Crystal record: Nb2Fe3Pt3 (Pmmm)

Nb2Fe3Pt3 was derived from V2Fe3Pt3 (Pmmm) by replacing V by Nb.

The geometry is from r2SCAN (VASP, 500 eV cutoff) under symmetry constraints. Single-point runs followed with BLYP (VASP). Values from PBEsol (GPAW) and the machine-learned potential MACE-MPA-0 follow a separate relaxation.

Computing times, on virtual CPUs of a shared AMD EPYC server
Method | k-points | One run
r2SCAN (VASP) | 10×10×5 | not given
r2SCAN (GPAW) | 10×10×5 | 23 min on 8 CPUs
PBEsol (GPAW) | 10×10×5 | 8.1 min on 8 CPUs
BLYP (VASP) | 10×10×5 | not given
MGGAC (VASP) | 10×10×5 | not given
MACE-MPA-0 | n/a | under 1 s on 1 CPU
PBEsol+DMFT (w2dynamics) | 10×10×4 | not given
One run is the wall time to compute the 8-atom cell from scratch, at fixed geometry with those k-points, plus any analysis of its bands, orbitals and charges, which differs between methods. DMFT's k-points and times are for primitive cells, which can have fewer atoms, and one run covers its bands and all the iterations of its loop.

r2SCAN tends to overstate a metal's moments. The density of states is a broadened average over interpolated bands, and can be 20% or more from the value at the Fermi level itself. The spins were started parallel, and another order may lie lower.

Property | r2SCAN | PBEsol | MACE-MPA-0 | BLYP
Formation energy (eV/atom) | −0.351 | −0.415 | −0.367 | n/a
Spin moment per atom (μB) | 0.50 | 0.44 | n/a | 0.46
Volume per atom (Å³) | 14.30 | 13.79 | 14.37 | n/a
Bulk modulus (GPa) | n/a | n/a | 218 | n/a
Density of states at E_F (states/eV per atom) | 0.50 | 0.65 | n/a | 0.62

It has no band gap in r2SCAN. Dynamical mean-field theory (PBEsol+DMFT in w2dynamics; U = 6.6 eV and J = 0.82 eV on Fe d; U = 3 eV and J = 0.48 eV on Nb d) describes the paramagnet at 600 K. Such results depend on U and J. The paramagnet is a metal whose quasiparticles are damped, so its mass enhancement is rough. It has a mass enhancement of 2.8 and unscreened d moments of up to 1.8 μB.

At 0 K, MACE-MPA-0 finds no imaginary vibration in a supercell of 32 atoms.

The crystal is orthorhombic (Pmmm). Its primitive cell in extended XYZ format, in Å:
8
Lattice="3.8418 0 0 0 3.906 0 0 0 7.6225" pbc="T T T"
Nb 0 0 1.763
Nb 0 0 5.859
Fe 1.921 0 0
Fe 0 1.953 0
Fe 0 1.953 3.811
Pt 1.921 0 3.811
Pt 1.921 1.953 1.864
Pt 1.921 1.953 5.758